Monoclinic Cd4S2SeTe from first principles

The starting structure is that of CdS (P6_3mc), with 1/4 of the S replaced by Se and 1/4 of the S replaced by Te in one ordered arrangement.

How was it computed?
VASP relaxed the cell in PBEsol, with PBE PAW potentials (S, Se, Cd, Te), a 450 eV cutoff, Gaussian smearing of 0.02 eV. That geometry also served for the hybrid HSE06@PBE (GPAW) and PBE+D3(BJ) (Quantum ESPRESSO). A copy was also relaxed with the machine-learned potential SevenNet-0.

Computing times, on virtual CPUs of a shared server
Method | k-points | One run
PBEsol (VASP) | 6×4×6 | not given
PBE+D3(BJ) (Quantum ESPRESSO) | 6×4×6 | 4.7 min on 2 CPUs
HSE06@PBE (GPAW) | 4×2×4 | not given
SevenNet-0 | n/a | under 1 s on 1 CPU
One run is the wall time to compute the 8-atom cell from scratch, at fixed geometry with those k-points, plus any analysis of its bands, orbitals and charges, which differs between methods.

Spin-orbit coupling is left out of the properties listed below, though the crystal holds Te. The formation energy's elemental references include the S8 molecule.

Where are the atoms?
The crystal is monoclinic (Cm). Its primitive cell in extended XYZ format, in Å:
8
Lattice="4.2941 0 0 0 3.4433 6.5559 -2.1471 -7.9088 -0.0007" pbc="T T T"
S 0 -0.008 5.566
S 0 -4.382 5.093
Se 2.147 -5.911 1.738
Cd 2.147 -3.649 0.369
Cd 0 2.283 4.392
Cd 0 -2.062 4.064
Cd 0 -7.247 1.016
Te 2.147 -1.75 2.371

What is known of its stability?
At 0 K, SevenNet-0 finds no imaginary vibration in a supercell of 16 atoms.

What does the calculation predict?
Band gap (eV): PBEsol gives 0.38, HSE06@PBE gives 1.22, PBE+D3(BJ) gives 0.48
Formation energy (eV/atom): PBEsol gives −0.516, SevenNet-0 gives −0.578
Volume per atom (Å³): PBEsol gives 27.83, SevenNet-0 gives 29.49
Bulk modulus (GPa): SevenNet-0 gives 42
Harmonic-mean electron mass (m_e): PBEsol gives 0.070
Harmonic-mean hole mass (m_e): PBEsol gives 0.20

In PBEsol the gap is direct.